Relaxed structures: Y4CNS2

One point defect at a time was put into Y4CNS2: S-on-N antisite; C-on-S antisite. The perfect cell has 32 atoms. Its lattice was held, and the atoms relaxed.

A neutral S-on-N antisite in Y4CNS2 (P-3m1), 32-atom cell, relaxed in r2SCAN (VASP):
{"group": "P-3m1", "cell": {"a": 7.323, "c": 12.762}, "sites": [["C", "1a", 0, 0, 0], ["C", "3e", 0, 0.5, 0], ["N", "3f", 0, 0.5, 0.5], ["S", "1b", 0, 0, 0.5], ["S", "2d", "1/3", "2/3", 0.7528], ["S", "6i", 0.1668, 0.3336, 0.2553], ["Y", "2d", "1/3", "2/3", 0.1052], ["Y", "2d", "1/3", "2/3", 0.3985], ["Y", "6i", 0.1662, 0.3324, 0.8964], ["Y", "6i", 0.1778, 0.3555, 0.6069]]}

A neutral S-on-N antisite in Y4CNS2 (P-3m1), 32-atom cell, relaxed in PBEsol (VASP):
{"group": "P-3m1", "cell": {"a": 7.238, "c": 12.653}, "sites": [["C", "1a", 0, 0, 0], ["C", "3e", 0, 0.5, 0], ["N", "3f", 0, 0.5, 0.5], ["S", "1b", 0, 0, 0.5], ["S", "2d", "1/3", "2/3", 0.7527], ["S", "6i", 0.1667, 0.3333, 0.2549], ["Y", "2d", "1/3", "2/3", 0.1054], ["Y", "2d", "1/3", "2/3", 0.3976], ["Y", "6i", 0.1661, 0.3322, 0.896], ["Y", "6i", 0.177, 0.354, 0.6074]]}

A neutral C-on-S antisite in Y4CNS2 (P-3m1), 32-atom cell, relaxed in r2SCAN (VASP):
{"group": "P3m1", "cell": {"a": 7.323, "c": 12.762}, "sites": [["C", "1a", 0, 0, 0.7317], ["C", "1c", "2/3", "1/3", 0.9985], ["C", "3d", 0.1665, 0.333, 0.9987], ["N", "1c", "2/3", "1/3", 0.4929], ["N", "3d", 0.1683, 0.3366, 0.5013], ["S", "1b", "1/3", "2/3", 0.2574], ["S", "3d", 0.0014, 0.5007, 0.7451], ["S", "3d", 0.3326, 0.1663, 0.2567], ["Y", "1a", 0, 0, 0.1025], ["Y", "1a", 0, 0, 0.3982], ["Y", "1b", "1/3", "2/3", 0.6042], ["Y", "1b", "1/3", "2/3", 0.895], ["Y", "3d", 0.3084, 0.1542, 0.6155], ["Y", "3d", 0.3201, 0.1601, 0.8873], ["Y", "3d", 0.5014, 0.0028, 0.1008], ["Y", "3d", 0.5026, 0.0051, 0.4012]]}

A neutral C-on-S antisite in Y4CNS2 (P-3m1), 32-atom cell, relaxed in PBEsol (VASP):
{"group": "P3m1", "cell": {"a": 7.238, "c": 12.653}, "sites": [["C", "1a", 0, 0, 0.7333], ["C", "1c", "2/3", "1/3", 0.998], ["C", "3d", 0.1666, 0.3332, 0.9989], ["N", "1c", "2/3", "1/3", 0.4947], ["N", "3d", 0.1682, 0.3364, 0.5014], ["S", "1b", "1/3", "2/3", 0.2567], ["S", "3d", 0.0012, 0.5006, 0.7456], ["S", "3d", 0.3328, 0.1664, 0.2562], ["Y", "1a", 0, 0, 0.103], ["Y", "1a", 0, 0, 0.3981], ["Y", "1b", "1/3", "2/3", 0.6044], ["Y", "1b", "1/3", "2/3", 0.8946], ["Y", "3d", 0.3111, 0.1556, 0.6144], ["Y", "3d", 0.3206, 0.1603, 0.8869], ["Y", "3d", 0.5012, 0.0024, 0.1015], ["Y", "3d", 0.5022, 0.0044, 0.4008]]}
